Relaxed structures: Mg5Ag6In

In Mg5Ag6In, every In atom was replaced by Al, Ga, Cd or Pb. Each began in the structure of Mg5Ag6In, and the atoms and the lattice relaxed within its symmetry.

Mg5Ag6In (Immm), relaxed in PBEsol:
{"group": "Immm", "cell": {"a": 4.597, "b": 6.754, "c": 13.82}, "sites": [["Ag", "4h", 0, 0.2617, 0.5], ["Ag", "8l", 0, 0.2443, 0.1697], ["In", "2d", 0, 0.5, 0], ["Mg", "2a", 0, 0, 0], ["Mg", "4i", 0, 0, 0.3351], ["Mg", "4j", 0, 0.5, 0.3319]]}

Mg5Ag6In (Immm), relaxed in r2SCAN+SOC:
{"group": "Immm", "cell": {"a": 4.637, "b": 6.778, "c": 13.913}, "sites": [["Ag", "4h", 0, 0.2618, 0.5], ["Ag", "8l", 0, 0.2442, 0.1697], ["In", "2d", 0, 0.5, 0], ["Mg", "2a", 0, 0, 0], ["Mg", "4i", 0, 0, 0.3349], ["Mg", "4j", 0, 0.5, 0.3319]]}

Mg5Ag6In (Immm), relaxed in HSE06:
{"group": "Immm", "cell": {"a": 4.661, "b": 6.844, "c": 14.005}, "sites": [["Ag", "4h", 0, 0.2623, 0.5], ["Ag", "8l", 0, 0.244, 0.1699], ["In", "2d", 0, 0.5, 0], ["Mg", "2a", 0, 0, 0], ["Mg", "4i", 0, 0, 0.3352], ["Mg", "4j", 0, 0.5, 0.332]]}

Mg5Ag6In (Immm), relaxed in HISS:
{"group": "Immm", "cell": {"a": 4.665, "b": 6.839, "c": 14.01}, "sites": [["Ag", "4h", 0, 0.2611, 0.5], ["Ag", "8l", 0, 0.2445, 0.1695], ["In", "2d", 0, 0.5, 0], ["Mg", "2a", 0, 0, 0], ["Mg", "4i", 0, 0, 0.335], ["Mg", "4j", 0, 0.5, 0.3321]]}

Mg5Ag6Al (Immm), relaxed in PBEsol:
{"group": "Immm", "cell": {"a": 4.607, "b": 6.493, "c": 13.895}, "sites": [["Ag", "4h", 0, 0.235, 0.5], ["Ag", "8l", 0, 0.2577, 0.161], ["Al", "2d", 0, 0.5, 0], ["Mg", "2a", 0, 0, 0], ["Mg", "4i", 0, 0, 0.3272], ["Mg", "4j", 0, 0.5, 0.3344]]}

Mg5Ag6Al (Immm), relaxed in HSE06:
{"group": "Immm", "cell": {"a": 4.666, "b": 6.573, "c": 14.072}, "sites": [["Ag", "4h", 0, 0.2362, 0.5], ["Ag", "8l", 0, 0.2568, 0.1614], ["Al", "2d", 0, 0.5, 0], ["Mg", "2a", 0, 0, 0], ["Mg", "4i", 0, 0, 0.3279], ["Mg", "4j", 0, 0.5, 0.3341]]}

Mg5Ag6Al (Immm), relaxed in HISS:
{"group": "Immm", "cell": {"a": 4.668, "b": 6.582, "c": 14.072}, "sites": [["Ag", "4h", 0, 0.2361, 0.5], ["Ag", "8l", 0, 0.2567, 0.1613], ["Al", "2d", 0, 0.5, 0], ["Mg", "2a", 0, 0, 0], ["Mg", "4i", 0, 0, 0.3282], ["Mg", "4j", 0, 0.5, 0.334]]}

Mg5Ag6Ga (Immm), relaxed in PBEsol:
{"group": "Immm", "cell": {"a": 4.564, "b": 6.657, "c": 13.712}, "sites": [["Ag", "4h", 0, 0.2362, 0.5], ["Ag", "8l", 0, 0.2575, 0.1629], ["Ga", "2d", 0, 0.5, 0], ["Mg", "2a", 0, 0, 0], ["Mg", "4i", 0, 0, 0.3275], ["Mg", "4j", 0, 0.5, 0.3355]]}

Mg5Ag6Ga (Immm), relaxed in HSE06:
{"group": "Immm", "cell": {"a": 4.671, "b": 6.586, "c": 14.086}, "sites": [["Ag", "4h", 0, 0.2397, 0.5], ["Ag", "8l", 0, 0.2553, 0.1628], ["Ga", "2d", 0, 0.5, 0], ["Mg", "2a", 0, 0, 0], ["Mg", "4i", 0, 0, 0.3282], ["Mg", "4j", 0, 0.5, 0.334]]}

Mg5Ag6Ga (Immm), relaxed in HISS:
{"group": "Immm", "cell": {"a": 4.674, "b": 6.587, "c": 14.086}, "sites": [["Ag", "4h", 0, 0.2387, 0.5], ["Ag", "8l", 0, 0.2558, 0.1623], ["Ga", "2d", 0, 0.5, 0], ["Mg", "2a", 0, 0, 0], ["Mg", "4i", 0, 0, 0.328], ["Mg", "4j", 0, 0.5, 0.334]]}

Mg5Ag6Cd (Immm), relaxed in PBEsol:
{"group": "Immm", "cell": {"a": 4.645, "b": 6.614, "c": 13.839}, "sites": [["Ag", "4h", 0, 0.2585, 0.5], ["Ag", "8l", 0, 0.2457, 0.1688], ["Cd", "2d", 0, 0.5, 0], ["Mg", "2a", 0, 0, 0], ["Mg", "4i", 0, 0, 0.3358], ["Mg", "4j", 0, 0.5, 0.3319]]}

Mg5Ag6Cd (Immm), relaxed in HSE06:
{"group": "Immm", "cell": {"a": 4.716, "b": 6.721, "c": 14.02}, "sites": [["Ag", "4h", 0, 0.2594, 0.5], ["Ag", "8l", 0, 0.2452, 0.1692], ["Cd", "2d", 0, 0.5, 0], ["Mg", "2a", 0, 0, 0], ["Mg", "4i", 0, 0, 0.3359], ["Mg", "4j", 0, 0.5, 0.3319]]}

Mg5Ag6Cd (Immm), relaxed in HISS:
{"group": "Immm", "cell": {"a": 4.72, "b": 6.722, "c": 14.029}, "sites": [["Ag", "4h", 0, 0.2583, 0.5], ["Ag", "8l", 0, 0.2458, 0.1688], ["Cd", "2d", 0, 0.5, 0], ["Mg", "2a", 0, 0, 0], ["Mg", "4i", 0, 0, 0.3357], ["Mg", "4j", 0, 0.5, 0.332]]}

Mg5Ag6Pb (Immm), relaxed in PBEsol:
{"group": "Immm", "cell": {"a": 4.659, "b": 6.814, "c": 13.992}, "sites": [["Ag", "4h", 0, 0.2797, 0.5], ["Ag", "8l", 0, 0.2337, 0.1747], ["Mg", "2a", 0, 0, 0], ["Mg", "4i", 0, 0, 0.3392], ["Mg", "4j", 0, 0.5, 0.3294], ["Pb", "2d", 0, 0.5, 0]]}

Mg5Ag6Pb (Immm), relaxed in r2SCAN+SOC:
{"group": "Immm", "cell": {"a": 4.684, "b": 6.839, "c": 14.116}, "sites": [["Ag", "4h", 0, 0.2794, 0.5], ["Ag", "8l", 0, 0.2342, 0.1751], ["Mg", "2a", 0, 0, 0], ["Mg", "4i", 0, 0, 0.3384], ["Mg", "4j", 0, 0.5, 0.3299], ["Pb", "2d", 0, 0.5, 0]]}

Mg5Ag6Pb (Immm), relaxed in HSE06:
{"group": "Immm", "cell": {"a": 4.718, "b": 6.909, "c": 14.178}, "sites": [["Ag", "4h", 0, 0.2795, 0.5], ["Ag", "8l", 0, 0.2338, 0.1747], ["Mg", "2a", 0, 0, 0], ["Mg", "4i", 0, 0, 0.3389], ["Mg", "4j", 0, 0.5, 0.3297], ["Pb", "2d", 0, 0.5, 0]]}

Mg5Ag6Pb (Immm), relaxed in HISS:
{"group": "Immm", "cell": {"a": 4.716, "b": 6.907, "c": 14.185}, "sites": [["Ag", "4h", 0, 0.2782, 0.5], ["Ag", "8l", 0, 0.2346, 0.1742], ["Mg", "2a", 0, 0, 0], ["Mg", "4i", 0, 0, 0.3385], ["Mg", "4j", 0, 0.5, 0.3298], ["Pb", "2d", 0, 0.5, 0]]}

Mg5Ag6Al (Immm), held on the lattice of Mg5Ag6In, relaxed in r2SCAN:
{"group": "Immm", "cell": {"a": 4.629, "b": 6.791, "c": 13.924}, "sites": [["Ag", "4h", 0, 0.2319, 0.5], ["Ag", "8l", 0, 0.2592, 0.1613], ["Al", "2d", 0, 0.5, 0], ["Mg", "2a", 0, 0, 0], ["Mg", "4i", 0, 0, 0.3272], ["Mg", "4j", 0, 0.5, 0.3356]]}

Mg5Ag6Al (Immm), held on the lattice of Mg5Ag6In, relaxed in PBEsol:
{"group": "Immm", "cell": {"a": 4.597, "b": 6.754, "c": 13.819}, "sites": [["Ag", "4h", 0, 0.2306, 0.5], ["Ag", "8l", 0, 0.26, 0.161], ["Al", "2d", 0, 0.5, 0], ["Mg", "2a", 0, 0, 0], ["Mg", "4i", 0, 0, 0.3264], ["Mg", "4j", 0, 0.5, 0.336]]}

Mg5Ag6Al (Immm), held on the lattice of Mg5Ag6In, relaxed in HSE06:
{"group": "Immm", "cell": {"a": 4.662, "b": 6.836, "c": 14.017}, "sites": [["Ag", "4h", 0, 0.2325, 0.5], ["Ag", "8l", 0, 0.2587, 0.1615], ["Al", "2d", 0, 0.5, 0], ["Mg", "2a", 0, 0, 0], ["Mg", "4i", 0, 0, 0.3275], ["Mg", "4j", 0, 0.5, 0.3355]]}

Mg5Ag6Al (Immm), held on the lattice of Mg5Ag6In, relaxed in HISS:
{"group": "Immm", "cell": {"a": 4.664, "b": 6.84, "c": 14.009}, "sites": [["Ag", "4h", 0, 0.2325, 0.5], ["Ag", "8l", 0, 0.2586, 0.1616], ["Al", "2d", 0, 0.5, 0], ["Mg", "2a", 0, 0, 0], ["Mg", "4i", 0, 0, 0.3278], ["Mg", "4j", 0, 0.5, 0.3355]]}
